Crystal record: NaSbO3 (P4/mbm)

NaSbO3 was modelled from NaTaO3 (P4/mbm) by replacing Ta by Sb.

Method
PBEsol: plane-wave DFT (VASP), gave the structure
HSE06@PBE: hybrid DFT (GPAW), at the PBEsol geometry
MACE-MPA-0+D3(BJ): machine-learned potential, relaxed for itself

A machine-learned potential finds that this structure, once disturbed, distorts and gains at least 28 meV per atom.

Structure
Tetragonal, P4/mbm (No. 127), with a = 5.427 Å, c = 3.969 Å
O 4g (0.184, 0.316, 0), 2b (0, 0, 1/2)
Na 2c (0, 1/2, 1/2)
Sb 2a (0, 0, 0)

Na has 8 O at 2.44 to 2.71 Å; Sb has 6 O at 1.98 Å.

Stability
At 0 K, PBEsol finds no imaginary vibration at the zone centre, though MACE-MPA-0+D3(BJ) finds it unstable, with imaginary vibration in a supercell of 80 atoms (down to 142i cm⁻¹).

Properties
Property | Method and value
Band gap (eV) | PBEsol gives 0.70, HSE06@PBE gives 2.03
Formation energy (eV/atom) | PBEsol gives −1.629, MACE-MPA-0+D3(BJ) gives −1.805
Volume per atom (Å³) | PBEsol gives 11.69, MACE-MPA-0+D3(BJ) gives 11.67
Mean static permittivity | PBEsol gives 16.9
Bulk modulus (GPa) | PBEsol gives 149, MACE-MPA-0+D3(BJ) gives 149
Harmonic-mean electron mass (m_e) | PBEsol gives 0.360

In PBEsol the gap is indirect; the valence edge is mainly O p; the conduction edge is mainly O p and Sb s. In GPAW, PBEsol gives a band gap of 0.83 eV. Local-orbital PBE in the program CP2K disagrees on the band gap, giving 0.14 eV.

Computing times, on virtual CPUs of a shared server
Method | k-points | One run
PBEsol (VASP) | 5×5×7 | not given
r2SCAN (VASP) | 5×5×7 | not given
HSE06@PBE (GPAW) | 3×3×4 | 2.9 min on 4 CPUs
MACE-MPA-0+D3(BJ) | n/a | under 1 s on 1 CPU
One run is the wall time to compute the 10-atom cell from scratch, at fixed geometry with those k-points, plus any analysis of its bands, orbitals and charges, which differs between methods.